Relaxed structures: SrAgCu2

Films of SrAgCu2 with (11-20) faces were cut to different thicknesses. Each has the bulk's composition, and bare surfaces. Indices refer to the conventional cell of the ordered crystal (R3m). The in-plane lattice was held at the bulk's, and all atoms relaxed.

SrAgCu2 (R3m), relaxed in PBEsol (GPAW):
{"group": "R3m", "cell": {"a": 4.298, "c": 15.817}, "sites": [["Ag", "3a", 0, 0, 0.1965], ["Cu", "3a", 0, 0, 0.4837], ["Cu", "3a", 0, 0, 0.8039], ["Sr", "3a", 0, 0, 0.0002]]}

The (11-20) surface of SrAgCu2 (R3m), 4.3 Å film, relaxed in r2SCAN (VASP):
8
Lattice="7.3192 -0.0376 0 -2.197 5.4866 0 0 0 15.1449" pbc="T T F"
Ag 4.866 0.596 6.334
Sr 2.449 2.69 6.579
Cu -1.159 2.922 6.602
Cu 0.245 4.881 6.632
Cu 3.599 0.16 8.543
Cu 5.003 2.119 8.512
Sr 5.01 5.414 8.566
Ag 0.108 3.358 8.811

The (11-20) surface of SrAgCu2 (R3m), 4.3 Å film, relaxed in PBEsol (GPAW):
8
Lattice="7.2408 0.0054 0 -2.1416 5.4191 0 0 0 15.1449" pbc="T T F"
Ag 4.81 0.617 6.347
Sr 2.441 2.689 6.609
Cu -1.123 2.868 6.589
Cu 0.268 4.842 6.622
Cu 4.96 2.135 8.523
Sr 4.991 5.402 8.536
Cu 3.568 0.161 8.556
Ag 0.119 3.324 8.797

The (11-20) surface of SrAgCu2 (R3m), 6.4 Å film, relaxed in r2SCAN (VASP):
12
Lattice="7.3192 -0.0376 0 -2.197 5.4866 0 0 0 17.2898" pbc="T T F"
Sr 2.511 2.685 6.405
Ag 4.833 0.598 6.468
Cu 6.056 2.921 6.598
Cu 0.301 4.847 6.58
Cu 3.429 0.242 8.645
Cu 4.97 2.161 8.645
Ag 0.247 3.249 8.645
Sr 5.113 5.402 8.645
Cu 6.056 2.921 10.692
Cu 0.301 4.847 10.71
Ag 4.833 0.598 10.822
Sr 2.511 2.685 10.885

The (11-20) surface of SrAgCu2 (R3m), 6.4 Å film, relaxed in PBEsol (GPAW):
12
Lattice="7.2408 0.0054 0 -2.1416 5.4191 0 0 0 17.2898" pbc="T T F"
Sr 2.501 2.684 6.444
Ag 4.792 0.613 6.476
Cu 6.01 2.916 6.588
Cu 0.315 4.813 6.579
Cu 3.414 0.238 8.645
Cu 4.932 2.169 8.645
Ag 0.244 3.222 8.645
Sr 5.084 5.385 8.645
Cu 6.01 2.916 10.702
Cu 0.315 4.813 10.711
Ag 4.792 0.613 10.814
Sr 2.501 2.684 10.846

The (11-20) surface of SrAgCu2 (R3m), 8.6 Å film, relaxed in r2SCAN (VASP):
16
Lattice="7.3192 -0.0376 0 -2.197 5.4866 0 0 0 19.4347" pbc="T T F"
Sr 2.502 2.687 6.428
Ag 4.817 0.584 6.48
Cu 6.135 2.839 6.604
Cu 0.298 4.826 6.593
Sr -2.187 5.465 8.531
Cu 3.379 0.275 8.648
Cu 4.993 2.163 8.635
Ag 0.184 3.303 8.722
Ag 4.943 0.541 10.713
Cu 5.94 2.999 10.787
Cu 0.234 4.925 10.799
Sr 2.571 2.703 10.904
Cu 3.574 0.114 12.831
Cu 5.056 2.064 12.842
Ag 0.059 3.346 12.955
Sr 5.064 5.411 13.007

The (11-20) surface of SrAgCu2 (R3m), 8.6 Å film, relaxed in PBEsol (GPAW):
16
Lattice="7.2408 0.0054 0 -2.1416 5.4191 0 0 0 19.4347" pbc="T T F"
Ag 4.773 0.601 6.493
Sr 2.493 2.687 6.471
Cu 6.088 2.838 6.603
Cu 0.312 4.791 6.594
Sr 5.103 5.41 8.54
Cu 4.952 2.171 8.64
Cu 3.356 0.277 8.651
Ag 0.198 3.269 8.719
Ag 4.89 0.562 10.716
Cu 5.905 2.989 10.783
Cu 0.261 4.878 10.795
Sr 2.554 2.697 10.894
Cu 3.538 0.126 12.832
Cu 5.003 2.085 12.84
Ag 0.082 3.308 12.942
Sr 5.043 5.399 12.964
